Relaxed structures: In2Au2Sn

In In2Au2Sn, every In atom was replaced by Cu, Ga, Ag or Sb. Each began in the structure of In2Au2Sn, and the atoms and the lattice relaxed within its symmetry.

In2Au2Sn (P3m1), unstable to distortion according to a learned potential, relaxed in PBEsol (VASP):
{"group": "P3m1", "cell": {"a": 4.417, "c": 7.034}, "sites": [["Au", "1b", "1/3", "2/3", 0.0183], ["Au", "1c", "2/3", "1/3", 0.1881], ["In", "1a", 0, 0, 0.3368], ["In", "1c", "2/3", "1/3", 0.6027], ["Sn", "1a", 0, 0, 0.854]]}

In2Au2Sn (P3m1), unstable to distortion according to a learned potential, relaxed in MS0 (VASP):
{"group": "P3m1", "cell": {"a": 4.383, "c": 7.106}, "sites": [["Au", "1b", "1/3", "2/3", 0.0191], ["Au", "1c", "2/3", "1/3", 0.1906], ["In", "1a", 0, 0, 0.3352], ["In", "1c", "2/3", "1/3", 0.599], ["Sn", "1a", 0, 0, 0.8561]]}

Cu2Au2Sn (P3m1), relaxed in PBEsol (VASP):
{"group": "P3m1", "cell": {"a": 4.29, "c": 5.284}, "sites": [["Au", "1b", "1/3", "2/3", 0.0386], ["Au", "1c", "2/3", "1/3", 0.3544], ["Cu", "1a", 0, 0, 0.1266], ["Cu", "1c", "2/3", "1/3", 0.8546], ["Sn", "1a", 0, 0, 0.6258]]}

Cu2Au2Sn (P3m1), relaxed in MS0 (VASP):
{"group": "P3m1", "cell": {"a": 4.267, "c": 5.261}, "sites": [["Au", "1b", "1/3", "2/3", 0.0394], ["Au", "1c", "2/3", "1/3", 0.3541], ["Cu", "1a", 0, 0, 0.1284], ["Cu", "1c", "2/3", "1/3", 0.8517], ["Sn", "1a", 0, 0, 0.6264]]}

Ga2Au2Sn (P3m1), relaxed in PBEsol (VASP):
{"group": "P3m1", "cell": {"a": 4.197, "c": 6.858}, "sites": [["Au", "1b", "1/3", "2/3", 0.0171], ["Au", "1c", "2/3", "1/3", 0.2182], ["Ga", "1a", 0, 0, 0.3514], ["Ga", "1c", "2/3", "1/3", 0.5934], ["Sn", "1a", 0, 0, 0.82]]}

Ga2Au2Sn (P3m1), relaxed in MS0 (VASP):
{"group": "P3m1", "cell": {"a": 4.179, "c": 6.831}, "sites": [["Au", "1b", "1/3", "2/3", 0.0158], ["Au", "1c", "2/3", "1/3", 0.2183], ["Ga", "1a", 0, 0, 0.3535], ["Ga", "1c", "2/3", "1/3", 0.5918], ["Sn", "1a", 0, 0, 0.8207]]}

Ag2Au2Sn (P3m1), unstable to distortion according to a learned potential, relaxed in PBEsol (VASP):
{"group": "P3m1", "cell": {"a": 4.556, "c": 5.603}, "sites": [["Ag", "1a", 0, 0, 0.3538], ["Ag", "1c", "2/3", "1/3", 0.6336], ["Au", "1b", "1/3", "2/3", 0.0176], ["Au", "1c", "2/3", "1/3", 0.153], ["Sn", "1a", 0, 0, 0.842]]}

Ag2Au2Sn (P3m1), unstable to distortion according to a learned potential, relaxed in MS0 (VASP):
{"group": "P3m1", "cell": {"a": 4.544, "c": 5.613}, "sites": [["Ag", "1a", 0, 0, 0.3592], ["Ag", "1c", "2/3", "1/3", 0.6309], ["Au", "1b", "1/3", "2/3", 0.0133], ["Au", "1c", "2/3", "1/3", 0.1493], ["Sn", "1a", 0, 0, 0.8473]]}

Sb2Au2Sn (P3m1), relaxed in PBEsol (VASP):
{"group": "P3m1", "cell": {"a": 4.095, "c": 8.353}, "sites": [["Au", "1b", "1/3", "2/3", 0.0131], ["Au", "1c", "2/3", "1/3", 0.1822], ["Sb", "1a", 0, 0, 0.3619], ["Sb", "1c", "2/3", "1/3", 0.5986], ["Sn", "1a", 0, 0, 0.8442]]}

Sb2Au2Sn (P3m1), relaxed in MS0 (VASP):
{"group": "P3m1", "cell": {"a": 4.073, "c": 8.38}, "sites": [["Au", "1b", "1/3", "2/3", 0.0131], ["Au", "1c", "2/3", "1/3", 0.1828], ["Sb", "1a", 0, 0, 0.3589], ["Sb", "1c", "2/3", "1/3", 0.6001], ["Sn", "1a", 0, 0, 0.8451]]}

Ag2Au2Sn (P3m1), held on the lattice of In2Au2Sn, relaxed in r2SCAN (VASP):
{"group": "P3m1", "cell": {"a": 4.424, "c": 7.205}, "sites": [["Ag", "1a", 0, 0, 0.3802], ["Ag", "1c", "2/3", "1/3", 0.5829], ["Au", "1b", "1/3", "2/3", 0.0103], ["Au", "1c", "2/3", "1/3", 0.193], ["Sn", "1a", 0, 0, 0.8337]]}

Ag2Au2Sn (P3m1), held on the lattice of In2Au2Sn, relaxed in PBEsol (VASP):
{"group": "P3m1", "cell": {"a": 4.417, "c": 7.035}, "sites": [["Ag", "1a", 0, 0, 0.3737], ["Ag", "1c", "2/3", "1/3", 0.5851], ["Au", "1b", "1/3", "2/3", 0.0177], ["Au", "1c", "2/3", "1/3", 0.189], ["Sn", "1a", 0, 0, 0.8345]]}

Ag2Au2Sn (P3m1), held on the lattice of In2Au2Sn, relaxed in MS0 (VASP):
{"group": "P3m1", "cell": {"a": 4.383, "c": 7.109}, "sites": [["Ag", "1a", 0, 0, 0.3765], ["Ag", "1c", "2/3", "1/3", 0.5839], ["Au", "1b", "1/3", "2/3", 0.0139], ["Au", "1c", "2/3", "1/3", 0.1887], ["Sn", "1a", 0, 0, 0.8371]]}
